Relaxed structures: Ni2PdCuSn4

In Ni2PdCuSn4, every Pd atom was replaced by Co, Ag or In. Each began in the structure of Ni2PdCuSn4, and the atoms and the lattice relaxed within its symmetry.

Ni2AgCuSn4 (P-3m1), relaxed in PBEsol:
{"group": "P-3m1", "cell": {"a": 4.036, "c": 10.407}, "sites": [["Ag", "1b", 0, 0, 0.5], ["Cu", "1a", 0, 0, 0], ["Ni", "2c", 0, 0, 0.2401], ["Sn", "2d", "1/3", "2/3", 0.3472], ["Sn", "2d", "1/3", "2/3", 0.873]]}

Ni2AgCuSn4 (P-3m1), relaxed in HSE06:
{"group": "P-3m1", "cell": {"a": 4.037, "c": 10.646}, "sites": [["Ag", "1b", 0, 0, 0.5], ["Cu", "1a", 0, 0, 0], ["Ni", "2c", 0, 0, 0.2404], ["Sn", "2d", "1/3", "2/3", 0.3429], ["Sn", "2d", "1/3", "2/3", 0.8706]]}

Ni2InCuSn4 (P-3m1), relaxed in PBEsol (doubtful: two programs disagree under PBEsol):
{"group": "P-3m1", "cell": {"a": 4.184, "c": 10.246}, "sites": [["Cu", "1a", 0, 0, 0], ["In", "1b", 0, 0, 0.5], ["Ni", "2c", 0, 0, 0.241], ["Sn", "2d", "1/3", "2/3", 0.3263], ["Sn", "2d", "1/3", "2/3", 0.8751]]}

Ni2InCuSn4 (P-3m1), relaxed in HSE06:
{"group": "P-3m1", "cell": {"a": 4.192, "c": 10.377}, "sites": [["Cu", "1a", 0, 0, 0], ["In", "1b", 0, 0, 0.5], ["Ni", "2c", 0, 0, 0.243], ["Sn", "2d", "1/3", "2/3", 0.3257], ["Sn", "2d", "1/3", "2/3", 0.8717]]}

Ni2InCuSn4 (P-3m1), held on the lattice of Ni2PdCuSn4, relaxed in r2SCAN:
{"group": "P-3m1", "cell": {"a": 4.013, "c": 10.385}, "sites": [["Cu", "1a", 0, 0, 0], ["In", "1b", 0, 0, 0.5], ["Ni", "2c", 0, 0, 0.2398], ["Sn", "2d", "1/3", "2/3", 0.3302], ["Sn", "2d", "1/3", "2/3", 0.8755]]}

Ni2InCuSn4 (P-3m1), held on the lattice of Ni2PdCuSn4, relaxed in PBEsol:
{"group": "P-3m1", "cell": {"a": 3.997, "c": 10.299}, "sites": [["Cu", "1a", 0, 0, 0], ["In", "1b", 0, 0, 0.5], ["Ni", "2c", 0, 0, 0.2397], ["Sn", "2d", "1/3", "2/3", 0.331], ["Sn", "2d", "1/3", "2/3", 0.8765]]}

Ni2InCuSn4 (P-3m1), held on the lattice of Ni2PdCuSn4, relaxed in HSE06:
{"group": "P-3m1", "cell": {"a": 3.953, "c": 10.698}, "sites": [["Cu", "1a", 0, 0, 0], ["In", "1b", 0, 0, 0.5], ["Ni", "2c", 0, 0, 0.2389], ["Sn", "2d", "1/3", "2/3", 0.3306], ["Sn", "2d", "1/3", "2/3", 0.8741]]}
